Relaxed structures: Ti3NbC2N2

One point defect at a time was put into Ti3NbC2N2: C vacancy; N-on-C antisite; Ti vacancy (next to 2 C and 4 N). The perfect cell has 32 atoms. Its lattice was held, and the atoms relaxed.

Ti3NbC2N2 (Cmmm), relaxed in PBEsol:
{"group": "Cmmm", "cell": {"a": 6.074, "b": 8.572, "c": 3.042}, "sites": [["C", "4h", 0.2443, 0.5, 0.5], ["N", "4i", 0, 0.2529, 0], ["Nb", "2a", 0, 0, 0], ["Ti", "2b", 0, 0.5, 0], ["Ti", "4f", 0.25, 0.25, 0.5]]}

A neutral C vacancy in Ti3NbC2N2 (Cmmm), 32-atom cell, relaxed in r2SCAN:
{"group": "Fmm2", "cell": {"a": 6.125, "b": 17.271, "c": 12.234}, "sites": [["C", "4a", 0, 0, 0.122], ["C", "4a", 0, 0, 0.3767], ["C", "4a", 0, 0, 0.879], ["C", "8c", 0, 0.249, 0.6278], ["C", "8c", 0, 0.25, 0.3727], ["N", "16e", 0.2483, 0.1233, 0.5007], ["N", "16e", 0.2492, 0.1265, 0.7495], ["Nb", "8b", 0.25, 0.25, 0.4995], ["Nb", "8d", 0.245, 0, 0.2525], ["Ti", "8b", 0.25, 0.25, 0.2507], ["Ti", "8c", 0, 0.1237, 0.1249], ["Ti", "8c", 0, 0.1241, 0.3756], ["Ti", "8c", 0, 0.1244, 0.8743], ["Ti", "8c", 0, 0.1295, 0.6259], ["Ti", "8d", 0.2413, 0, 0.9956]]}

A neutral C vacancy in Ti3NbC2N2 (Cmmm), 32-atom cell, relaxed in PBEsol:
{"group": "Fmm2", "cell": {"a": 6.084, "b": 17.144, "c": 12.147}, "sites": [["C", "4a", 0, 0, 0.1234], ["C", "4a", 0, 0, 0.3781], ["C", "4a", 0, 0, 0.621], ["C", "8c", 0, 0.2491, 0.872], ["C", "8c", 0, 0.25, 0.1275], ["N", "16e", 0.2483, 0.1233, 0.9993], ["N", "16e", 0.2491, 0.1265, 0.7505], ["Nb", "8b", 0.25, 0.25, 0.0004], ["Nb", "8d", 0.2452, 0, 0.2475], ["Ti", "8b", 0.25, 0.25, 0.2494], ["Ti", "8c", 0, 0.1238, 0.3751], ["Ti", "8c", 0, 0.1242, 0.1243], ["Ti", "8c", 0, 0.1244, 0.6257], ["Ti", "8c", 0, 0.1295, 0.8742], ["Ti", "8d", 0.242, 0, 0.5041]]}

A neutral N-on-C antisite in Ti3NbC2N2 (Cmmm), 32-atom cell, relaxed in r2SCAN:
{"group": "Fmm2", "cell": {"a": 6.125, "b": 17.271, "c": 12.234}, "sites": [["C", "4a", 0, 0, 0.1226], ["C", "4a", 0, 0, 0.3772], ["C", "4a", 0, 0, 0.8784], ["C", "8c", 0, 0.2495, 0.6277], ["C", "8c", 0, 0.25, 0.8724], ["N", "4a", 0, 0, 0.6217], ["N", "16e", 0.249, 0.1233, 0.5005], ["N", "16e", 0.2493, 0.1263, 0.7496], ["Nb", "8b", 0.25, 0.25, 0.4999], ["Nb", "8d", 0.2484, 0, 0.2512], ["Ti", "8b", 0.25, 0.25, 0.25], ["Ti", "8c", 0, 0.1246, 0.8745], ["Ti", "8c", 0, 0.1247, 0.3751], ["Ti", "8c", 0, 0.125, 0.1251], ["Ti", "8c", 0, 0.1264, 0.625], ["Ti", "8d", 0.2494, 0, 0.999]]}

A neutral N-on-C antisite in Ti3NbC2N2 (Cmmm), 32-atom cell, relaxed in PBEsol:
{"group": "Fmm2", "cell": {"a": 6.084, "b": 17.144, "c": 12.147}, "sites": [["C", "4a", 0, 0, 0.1227], ["C", "4a", 0, 0, 0.3777], ["C", "4a", 0, 0, 0.6214], ["C", "8c", 0, 0.2495, 0.8721], ["C", "8c", 0, 0.25, 0.6278], ["N", "4a", 0, 0, 0.8786], ["N", "16e", 0.2491, 0.1233, 0.9997], ["N", "16e", 0.2495, 0.1264, 0.7503], ["Nb", "8b", 0.25, 0.25, 0], ["Nb", "8d", 0.2491, 0, 0.2492], ["Ti", "8b", 0.25, 0.25, 0.25], ["Ti", "8c", 0, 0.1247, 0.6254], ["Ti", "8c", 0, 0.1247, 0.125], ["Ti", "8c", 0, 0.125, 0.3749], ["Ti", "8c", 0, 0.1259, 0.8748], ["Ti", "8d", 0.25, 0, 0.5007]]}

A neutral Ti vacancy (next to 2 C and 4 N) in Ti3NbC2N2 (Cmmm), 32-atom cell, relaxed in r2SCAN:
{"group": "C2/m", "cell": {"a": 12.234, "b": 6.125, "c": 10.583, "beta": 125.31}, "sites": [["C", "4i", 0.1262, 0.5, 0.7498], ["C", "4i", 0.1271, 0, 0.248], ["C", "4i", 0.1275, 0, 0.7497], ["C", "4i", 0.1305, 0.5, 0.2576], ["N", "8j", 0.1256, 0.25, 0.5016], ["N", "8j", 0.1317, 0.2368, 0.0025], ["Nb", "8j", 0.0024, 0.2527, 0.7587], ["Ti", "2a", 0, 0, 0], ["Ti", "2c", 0, 0, 0.5], ["Ti", "2d", 0, 0.5, 0.5], ["Ti", "4i", 0.2387, 0.5, 0.0003], ["Ti", "4i", 0.2481, 0, 0.497], ["Ti", "8j", 0.2457, 0.251, 0.243]]}

A neutral Ti vacancy (next to 2 C and 4 N) in Ti3NbC2N2 (Cmmm), 32-atom cell, relaxed in PBEsol:
{"group": "C2/m", "cell": {"a": 12.147, "b": 6.084, "c": 10.506, "beta": 125.32}, "sites": [["C", "4i", 0.1266, 0.5, 0.2499], ["C", "4i", 0.1275, 0, 0.7483], ["C", "4i", 0.1276, 0, 0.2497], ["C", "4i", 0.1301, 0.5, 0.756], ["N", "8j", 0.1258, 0.2501, 0.0018], ["N", "8j", 0.1312, 0.2375, 0.5026], ["Nb", "8j", 0.0021, 0.2522, 0.2577], ["Ti", "2a", 0, 0, 0], ["Ti", "2b", 0, 0.5, 0], ["Ti", "2c", 0, 0, 0.5], ["Ti", "4i", 0.239, 0.5, 0.5005], ["Ti", "4i", 0.2484, 0, 0.9972], ["Ti", "8j", 0.2463, 0.2508, 0.7438]]}
